CdSnBi2 (I-42d)

The starting structure is a calculated one from the Alexandria database (agm002142280).

How was it computed?
VASP relaxed the cell in r2SCAN, with PBE PAW potentials (Cd, Sn_d, Bi_d), a 450 eV cutoff, Gaussian smearing of 0.1 eV. That geometry also served for BEEF-vdW (VASP). A copy was also relaxed with PBEsol (VASP) and the machine-learned potential PET-MAD-S 1.6.

Computing times, on virtual CPUs of a shared Intel Xeon server
Method | k-points | One run
r2SCAN (VASP) | 8×8×8 | not given
r2SCAN (GPAW) | 8×8×8 | 13 min on 8 CPUs
PBEsol (VASP) | 8×8×8 | not given
BEEF-vdW (VASP) | 8×8×8 | not given
r2SCAN+D3(BJ) (VASP) | 8×8×8 | not given
PET-MAD-S 1.6 | n/a | under 1 s on 1 CPU
One run is the wall time to compute the 8-atom cell from scratch, at fixed geometry with those k-points, plus any analysis of its bands, orbitals and charges, which differs between methods.

BEEF-vdW is a GGA with nonlocal correlation for dispersion forces, fitted with surface chemistry in mind. The density of states is a broadened average over interpolated bands, and can be 20% or more from the value at the Fermi level itself.

Where are the atoms?
The crystal is tetragonal (I-42d). Its primitive cell in extended XYZ format, in Å:
8
Lattice="-3.3827 3.3827 6.6886 3.3827 -3.3827 6.6886 3.3827 3.3827 -6.6886" pbc="T T T"
Cd 0 3.383 3.344
Cd 0 0 0
Sn 3.383 0 3.344
Sn 0 0 6.689
Bi 1.691 1.713 5.016
Bi 1.713 -1.691 8.361
Bi 1.691 1.67 -1.672
Bi 1.67 5.074 1.672

What does the calculation predict?
Property | Method and value
Formation energy (eV/atom) | r2SCAN gives 0.046, PBEsol gives 0.113, PET-MAD-S 1.6 gives 0.036
Volume per atom (Å³) | r2SCAN gives 38.27, PBEsol gives 37.49, PET-MAD-S 1.6 gives 38.19
Bulk modulus (GPa) | PET-MAD-S 1.6 gives 38
Density of states within 0.4 eV of E_F (states/eV per atom) | r2SCAN gives 0.12, PBEsol gives 0.17, BEEF-vdW gives 0.17

It has no band gap in r2SCAN.

What is known of its stability?
At 0 K, PET-MAD-S 1.6 finds no imaginary vibration in a supercell of 64 atoms. In r2SCAN it is unstable against its elements.